Cubic Tb5Fe6Pb18 from first principles

The starting structure is that of Ho5Rh6Sn18 (F-43m), with Ho replaced by Tb, Rh replaced by Fe, and Sn replaced by Pb.

VASP relaxed the atoms and the lattice in PBE, with PBE PAW potentials (Fe_pv, Tb_3, Pb_d), a 520 eV cutoff, Gaussian smearing of 0.1 eV and 3×3×3 k-points along the computed cell's own vectors. The spins are collinear and spin–orbit coupling is left out, so no moment has an orbital part. An atom's moment is the part within a sphere round it, so the atoms' moments needn't add up to the cell's. In a test, such moments on V to Ni lay typically 0.2 to 0.4 μB from measured ordered moments. In a test, a search of spin orders like the one below ended with antiparallel spins for three in four known antiferromagnets, and with parallel ones for seven in eight ferromagnets.

Computing times, on virtual CPUs of a shared server
Method | k-points | Work | Runs | Total CPU time
PBE (VASP) | 3×3×3 | 1 cell of 29 atoms, relaxed | 4 | 5.3 h
A total includes any relaxation, mostly from another method's geometry, and further runs for band edges, spin states, other properties or references, whose cells and meshes can differ.

The 4f electrons of Tb are frozen in the core, as in Tb³⁺, so no computed moment includes theirs. By Hund's rules the free ion has 9 μB, from spin and orbit together, and a crystal's field can lower that. The PBE formation energy is against the pure elements, each relaxed by the same method, and has no fitted corrections. In a test on known compounds, such values lay typically 0.05 eV per atom from measured enthalpies, and over 0.18 in one case of ten. It doesn't show whether the crystal is stable against other compounds.

The crystal is cubic, F-43m (No. 216), with a = 14.319 Å. These and the sites are of the conventional cell, and the computed one has 29 atoms.

Element | Site | Position | Spin moment in PBE, without the 4f electrons of Tb (μB)
Fe | 24f | 0, 0, 0.2574 | 1.78
Tb | 4a | 0, 0, 0 | −0.24
Tb | 16e | 0.1266, 0.1266, 0.3734 | −0.27
Pb | 16e | 0.0915, 0.0915, 0.5915 | −0.07
Pb | 4d | 1/4, 1/4, 3/4 | 0.06
Pb | 48h | 0.0006, 0.1705, 0.8295 | −0.04
Pb | 4c | 1/4, 1/4, 1/4 | −0.05

Property | Method and value
Net spin moment of the 29-atom cell, without the 4f electrons of Tb | PBE gives 7.51 μB
Formation energy | PBE gives 0.010 eV/atom
Volume | PBE gives 25.31 Å³ per atom

In PBE the state given has parallel spins, and no gap or one of under 0.1 eV. Its spins started with sizes of 3 μB on Fe. The crystal was first relaxed from a start with parallel spins, and two other patterns of signs were then tried at that geometry. The first state is the one given. The nearest other had antiparallel spins that cancel, and lay 6 meV per atom of Fe above it. So small a difference leaves the true order open. The relaxation kept the symmetry of the atoms and their starting spins. Any distortions of under 0.02 Å were then averaged out.